Relaxed structures: CsOsF6

In CsOsF6, every Cs atom was replaced by Na, K or Rb. Each began in the structure of CsOsF6, and the atoms and the lattice relaxed within its symmetry.

CsOsF6 (R-3m), spin-polarized, relaxed in HSE12 (our DFT code):
{"group": "R-3m", "cell": {"a": 8.134, "c": 8.255}, "sites": [["Cs", "3a", 0, 0, 0], ["F", "18h", 0.1077, 0.2153, 0.6335], ["Os", "3b", 0, 0, 0.5]]}

CsOsF6 (R-3m), spin-polarized, relaxed in vdW-DF-C09 (SIESTA):
{"group": "R-3m", "cell": {"a": 7.861, "c": 7.746}, "sites": [["Cs", "3a", 0, 0, 0], ["F", "18h", 0.1083, 0.5541, 0.3119], ["Os", "3b", 0, 0, 0.5]]}

NaOsF6 (R-3m), spin-polarized, unstable to distortion according to a learned potential, relaxed in PBEsol (our DFT code) (doubtful: two programs disagree under PBEsol):
{"group": "R-3m", "cell": {"a": 7.35, "c": 7.179}, "sites": [["F", "18h", 0.0958, 0.5479, 0.3243], ["Na", "3a", 0, 0, 0], ["Os", "3b", 0, 0, 0.5]]}

NaOsF6 (R-3m), spin-polarized, unstable to distortion according to a learned potential, relaxed in r2SCAN (our DFT code) (doubtful: two programs disagree under PBEsol):
{"group": "R-3m", "cell": {"a": 7.259, "c": 7.106}, "sites": [["F", "18h", 0.0933, 0.5467, 0.3262], ["Na", "3a", 0, 0, 0], ["Os", "3b", 0, 0, 0.5]]}

NaOsF6 (R-3m), spin-polarized, unstable to distortion according to a learned potential, relaxed in LDA (GPAW):
{"group": "R-3m", "cell": {"a": 7.009, "c": 6.894}, "sites": [["F", "18h", 0.0888, 0.5444, 0.3288], ["Na", "3a", 0, 0, 0], ["Os", "3b", 0, 0, 0.5]]}

NaOsF6 (R-3m), spin-polarized, unstable to distortion according to a learned potential, relaxed in r2SCAN+D3(BJ) (our DFT code):
{"group": "R-3m", "cell": {"a": 7.214, "c": 7.054}, "sites": [["F", "18h", 0.0921, 0.5461, 0.3275], ["Na", "3a", 0, 0, 0], ["Os", "3b", 0, 0, 0.5]]}

NaOsF6 (R-3m), spin-polarized, unstable to distortion according to a learned potential, relaxed in HSE12 (our DFT code):
{"group": "R-3m", "cell": {"a": 7.362, "c": 7.293}, "sites": [["F", "18h", 0.0978, 0.5489, 0.3201], ["Na", "3a", 0, 0, 0], ["Os", "3b", 0, 0, 0.5]]}

NaOsF6 (R-3m), spin-polarized, unstable to distortion according to a learned potential, relaxed in vdW-DF-C09 (SIESTA):
{"group": "R-3m", "cell": {"a": 7.222, "c": 7.044}, "sites": [["F", "18h", 0.091, 0.5455, 0.3289], ["Na", "3a", 0, 0, 0], ["Os", "3b", 0, 0, 0.5]]}

KOsF6 (R-3m), spin-polarized, relaxed in PBEsol (our DFT code) (doubtful: two programs disagree under PBEsol):
{"group": "R-3m", "cell": {"a": 7.627, "c": 7.466}, "sites": [["F", "18h", 0.1033, 0.5516, 0.3172], ["K", "3a", 0, 0, 0], ["Os", "3b", 0, 0, 0.5]]}

KOsF6 (R-3m), spin-polarized, relaxed in r2SCAN (our DFT code) (doubtful: two programs disagree under PBEsol):
{"group": "R-3m", "cell": {"a": 7.544, "c": 7.367}, "sites": [["F", "18h", 0.1012, 0.5506, 0.3194], ["K", "3a", 0, 0, 0], ["Os", "3b", 0, 0, 0.5]]}

KOsF6 (R-3m), spin-polarized, relaxed in LDA (GPAW):
{"group": "R-3m", "cell": {"a": 7.263, "c": 7.069}, "sites": [["F", "18h", 0.0962, 0.5481, 0.3237], ["K", "3a", 0, 0, 0], ["Os", "3b", 0, 0, 0.5]]}

KOsF6 (R-3m), spin-polarized, relaxed in r2SCAN+D3(BJ) (our DFT code):
{"group": "R-3m", "cell": {"a": 7.494, "c": 7.302}, "sites": [["F", "18h", 0.0999, 0.5499, 0.3208], ["K", "3a", 0, 0, 0], ["Os", "3b", 0, 0, 0.5]]}

KOsF6 (R-3m), spin-polarized, relaxed in HSE12 (our DFT code):
{"group": "R-3m", "cell": {"a": 7.665, "c": 7.625}, "sites": [["F", "18h", 0.1061, 0.553, 0.3125], ["K", "3a", 0, 0, 0], ["Os", "3b", 0, 0, 0.5]]}

KOsF6 (R-3m), spin-polarized, relaxed in vdW-DF-C09 (SIESTA):
{"group": "R-3m", "cell": {"a": 7.475, "c": 7.234}, "sites": [["F", "18h", 0.0981, 0.549, 0.3235], ["K", "3a", 0, 0, 0], ["Os", "3b", 0, 0, 0.5]]}

RbOsF6 (R-3m), spin-polarized, relaxed in LDA (GPAW):
{"group": "R-3m", "cell": {"a": 7.448, "c": 7.293}, "sites": [["F", "18h", 0.1013, 0.5507, 0.3181], ["Os", "3b", 0, 0, 0.5], ["Rb", "3a", 0, 0, 0]]}

RbOsF6 (R-3m), spin-polarized, relaxed in r2SCAN+D3(BJ) (our DFT code):
{"group": "R-3m", "cell": {"a": 7.685, "c": 7.549}, "sites": [["F", "18h", 0.1049, 0.5524, 0.3149], ["Os", "3b", 0, 0, 0.5], ["Rb", "3a", 0, 0, 0]]}

RbOsF6 (R-3m), spin-polarized, relaxed in HSE12 (our DFT code):
{"group": "R-3m", "cell": {"a": 7.855, "c": 7.883}, "sites": [["F", "18h", 0.111, 0.5555, 0.3071], ["Os", "3b", 0, 0, 0.5], ["Rb", "3a", 0, 0, 0]]}

RbOsF6 (R-3m), spin-polarized, relaxed in vdW-DF-C09 (SIESTA):
{"group": "R-3m", "cell": {"a": 7.643, "c": 7.438}, "sites": [["F", "18h", 0.1026, 0.5513, 0.3186], ["Os", "3b", 0, 0, 0.5], ["Rb", "3a", 0, 0, 0]]}

RbOsF6 (R-3m), held on the lattice of CsOsF6, spin-polarized, relaxed in HSE06 (our DFT code) (doubtful: two programs disagree under PBEsol):
{"group": "R-3m", "cell": {"a": 8.154, "c": 8.267}, "sites": [["F", "18h", 0.1077, 0.2155, 0.6339], ["Os", "3b", 0, 0, 0.5], ["Rb", "3a", 0, 0, 0]]}

RbOsF6 (R-3m), held on the lattice of CsOsF6, spin-polarized, relaxed in PBEsol (our DFT code) (doubtful: two programs disagree under PBEsol):
{"group": "R-3m", "cell": {"a": 8.062, "c": 8.028}, "sites": [["F", "18h", 0.1094, 0.2188, 0.6391], ["Os", "3b", 0, 0, 0.5], ["Rb", "3a", 0, 0, 0]]}

RbOsF6 (R-3m), held on the lattice of CsOsF6, spin-polarized, relaxed in r2SCAN (our DFT code) (doubtful: two programs disagree under PBEsol):
{"group": "R-3m", "cell": {"a": 8.023, "c": 8.017}, "sites": [["F", "18h", 0.1099, 0.2198, 0.6393], ["Os", "3b", 0, 0, 0.5], ["Rb", "3a", 0, 0, 0]]}

RbOsF6 (R-3m), held on the lattice of CsOsF6, spin-polarized, relaxed in LDA (GPAW):
{"group": "R-3m", "cell": {"a": 7.706, "c": 7.639}, "sites": [["F", "18h", 0.1081, 0.5541, 0.311], ["Os", "3b", 0, 0, 0.5], ["Rb", "3a", 0, 0, 0]]}

RbOsF6 (R-3m), held on the lattice of CsOsF6, spin-polarized, relaxed in r2SCAN+D3(BJ) (our DFT code):
{"group": "R-3m", "cell": {"a": 7.97, "c": 7.945}, "sites": [["F", "18h", 0.1106, 0.2212, 0.6406], ["Os", "3b", 0, 0, 0.5], ["Rb", "3a", 0, 0, 0]]}

RbOsF6 (R-3m), held on the lattice of CsOsF6, spin-polarized, relaxed in HSE12 (our DFT code):
{"group": "R-3m", "cell": {"a": 8.135, "c": 8.258}, "sites": [["F", "18h", 0.1077, 0.2154, 0.6337], ["Os", "3b", 0, 0, 0.5], ["Rb", "3a", 0, 0, 0]]}

RbOsF6 (R-3m), held on the lattice of CsOsF6, spin-polarized, relaxed in vdW-DF-C09 (SIESTA):
{"group": "R-3m", "cell": {"a": 7.861, "c": 7.745}, "sites": [["F", "18h", 0.1083, 0.5542, 0.3126], ["Os", "3b", 0, 0, 0.5], ["Rb", "3a", 0, 0, 0]]}
